Ba6STeSe4 (C2/m)

This crystal was built from Ba6SSe5 (C2/m) by replacing 20% of the Se by Te in an ordered pattern.

Our DFT code relaxed the cell in r2SCAN, with our DFT code's soft PAW datasets, plane waves to 500 eV, Gaussian smearing of 0.02 eV. That geometry also served for the hybrid HSE06 (VASP). A copy was also relaxed with PBEsol (our DFT code).

Computing times, on virtual CPUs of a shared AMD EPYC server
Method | k-points | One run
r2SCAN (our DFT code) | 4×4×3 | 88 s on 1 CPU
PBEsol (our DFT code) | 4×4×3 | 53 s on 1 CPU
HSE06 (VASP) | 2×2×2 | not given
One run is the wall time to compute the 12-atom cell from scratch, at fixed geometry with those k-points, plus any analysis of its bands, orbitals and charges, which differs between methods.

Spin-orbit coupling is left out of the properties listed below, though the crystal holds Te. The formation energy's elemental references include the S8 molecule.

The crystal is monoclinic (C2/m). Its primitive cell in extended XYZ format, in Å:
12
Lattice="4.092 -7.0884 0.0047 4.092 7.0884 0.0047 -2.7176 0 7.7091" pbc="T T T"
S 2.733 0 3.859
Te 0 0 0
Se 4.092 -2.375 0.005
Se 4.092 2.375 0.005
Se 2.733 -4.752 3.859
Se 2.733 4.752 3.859
Ba 0.131 0 5.711
Ba 5.335 0 2.008
Ba 4.037 -2.398 5.74
Ba 1.43 2.398 1.978
Ba 1.43 -2.398 1.978
Ba 4.037 2.398 5.74

Band gap (eV): r2SCAN gives 2.26, HSE06 gives 2.72, PBEsol gives 1.72
Formation energy (eV/atom): r2SCAN gives −2.339, PBEsol gives −2.027
Volume per atom (Å³): r2SCAN gives 37.28, PBEsol gives 35.60
Mean static permittivity: r2SCAN gives 12.9, PBEsol gives 14.4
Bulk modulus (GPa): PBEsol gives 39
Harmonic-mean hole mass (m_e): r2SCAN gives 0.55, PBEsol gives 0.47

In r2SCAN the gap is indirect; the valence edge is mainly Se p and Te p; the conduction edge is mainly Ba d.

At 0 K, r2SCAN finds no imaginary vibration at the zone centre. Its r2SCAN energy of mixing from Ba6SSe5 and Ba6STe5 in the C2/m structure is +8 meV/atom.